Triclinic Zn2SnSiSbP3 from first principles

This crystal was modelled from Zn2SnSiP4 (I-4) by replacing 25% of the P by Sb in an ordered pattern.

Method
Our DFT code relaxed the cell in HSE06, with our DFT code's soft PAW datasets, plane waves to 420 eV, Gaussian smearing of 0.02 eV, and energies, forces and stresses corrected to twice the k-points along each axis by r2SCAN's change. That geometry also served for G0W0@HSE06 (VASP). A copy was also relaxed with r2SCAN (our DFT code).

Computing times, on virtual CPUs of a shared AMD EPYC server
Method | k-points | One run
HSE06 (our DFT code) | 3×3×3 | 98 s on 1 CPU
r2SCAN (our DFT code) | 7×7×7 | 3.1 min on 2 CPUs
G0W0@HSE06 (VASP) | 3×3×3 | not given
evGW0@r2SCAN (VASP) | 3×3×3 | not given
One run is the wall time to compute the 8-atom cell from scratch, at fixed geometry with those k-points, plus any analysis of its bands, orbitals and charges, which differs between methods. Semilocal runs correct the energies, forces and stresses of HSE06 (our DFT code) for a coarse k-mesh, and a single run's time leaves them out.

The G0W0@HSE06 gap is rough, as its basis and k-mesh aren't fully converged. Spin-orbit coupling is left out of the properties listed below, though the crystal holds Sb. The formation energy's elemental references include orthorhombic P. The HSE06 k-mesh is coarse, which can put its gap about 0.05 eV off.

Structure
The crystal is triclinic, P1 (No. 1), with a = 5.687 Å, b = 5.716 Å, c = 6.873 Å, α = 65.9°, β = 65.8°, γ = 89.8°. Its sites are Si (0.775, 0.271, 0.488); Sb (0.373, 0.905, 0.735); P (0.642, 0.613, 0.265), (0.888, 0.363, 0.732), (0.101, 0.123, 0.265); Zn (0.969, 0.010, 0.022), (0.240, 0.734, 0.486); Sn (0.511, 0.481, 0.008).

Properties
Band gap (eV): HSE06 gives 1.50, G0W0@HSE06 gives 1.63, r2SCAN gives 1.00
Formation energy (eV/atom): HSE06 gives −0.219, r2SCAN gives −0.222
Volume per atom (Å³): HSE06 gives 22.81, r2SCAN gives 22.65
Harmonic-mean hole mass (m_e): r2SCAN gives 0.21

In HSE06 the gap is nearly direct. The self-consistent evGW0@r2SCAN in the program VASP gives a band gap of 1.56 eV.

Stability
At 0 K, HSE06 finds no imaginary vibration at the zone centre. Its HSE06 energy of mixing from Zn2SnSiP4 and Zn2SnSiSb4 in the I-4 structure is +39 meV/atom.